Crystal record: Li2SrPbSb2 (P-3m1)

The starting structure is a calculated one from the Alexandria database (agm004745670).

Method
We optimised the atoms and lattice with plane-wave HSE06 in VASP, keeping the symmetry. For comparison we relaxed it with r2SCAN (VASP), the machine-learned potential SevenNet-l3i5 and r2SCAN+D3(BJ) (VASP).

Computing times, on virtual CPUs of a shared Intel Xeon server
Method | k-points | One run
HSE06 (VASP) | 3×3×2 | 4.4 min on 1 CPU
r2SCAN (VASP) | 6×6×3 | 87 s on 1 CPU
r2SCAN+D3(BJ) (VASP) | 6×6×3 | 1.7 min on 1 CPU
TASK (VASP) | 6×6×3 | 2.6 min on 1 CPU
HSE06+BSE (VASP) | 7×7×4 | 32 min on 16 CPUs
SevenNet-l3i5 | n/a | under 1 s on 1 CPU
One run is the wall time to compute the 6-atom cell from scratch, at fixed geometry with those k-points, plus any analysis of its bands, orbitals and charges, which differs between methods. Semilocal runs correct the energies, forces and stresses of HSE06 (VASP) for a coarse k-mesh, and a single run's time leaves them out. The time of a method with +BSE in its name includes its semilocal bands and screening, but not the run whose gap it borrows.

Spin-orbit coupling is left out of the properties listed below, though the crystal holds Pb and Sb. Optical values are for the mean permittivity over polarisations, from direct transitions, broadened by 0.1 eV or more, and lack excitons, local fields and phonons. They have a k-mesh of their own (10×10×6), which can leave them a few per cent off. For HSE06 they come from its own bands, often on a coarser mesh. The onset of absorption is not the band gap. In tests on known crystals, it was typically 23% too low in PBEsol and 8% too low in r2SCAN, but 9% too high with the hybrid HSE06. In tests on known crystals, the index and extinction at 193 nm were typically 0.1 off, and at times 0.6. A method whose gap is too narrow can find absorption in a crystal that is really transparent at that wavelength. The HSE06 k-mesh is coarse, which can put its gap about 0.1 eV off.

Properties
Property | HSE06 | r2SCAN | SevenNet-l3i5 | r2SCAN+D3(BJ)
Band gap (eV) | 0.94 | 0.84 | n/a | 0.80
Formation energy (eV/atom) | −0.719 | −0.767 | −0.621 | −0.771
Volume per atom (Å³) | 26.56 | 26.81 | 26.79 | 26.19
Onset of strong absorption (10 per μm), in eV | 1.39 | 1.24 | n/a | 1.24
Reflectance at 589 nm (%) | 55.3 | 56.3 | n/a | 56.0
Refractive index at 589 nm | 5.07 | 4.54 | n/a | 4.54
Extinction coefficient at 193 nm | 2.05 | 1.92 | n/a | 1.99
Bulk modulus (GPa) | n/a | n/a | 29 | n/a

In HSE06 the gap is indirect. PBEsol+D3(BJ) in the program GPAW disagrees on the band gap, giving 0.38 eV. TASK in the program VASP disagrees on the band gap, giving 1.28 eV.

Stability
At 0 K, PBEsol in the program VASP finds no imaginary vibration at the zone centre.

Structure
The crystal is trigonal (P-3m1). Its primitive cell in extended XYZ format, in Å:
6
Lattice="4.841 0 0 -2.4205 4.1924 0 0 0 7.8511" pbc="T T T"
Li 0 2.795 2.666
Li 2.42 1.397 5.185
Sr 0 0 0
Sb 0 2.795 5.83
Sb 2.42 1.397 2.022
Pb 0 0 3.926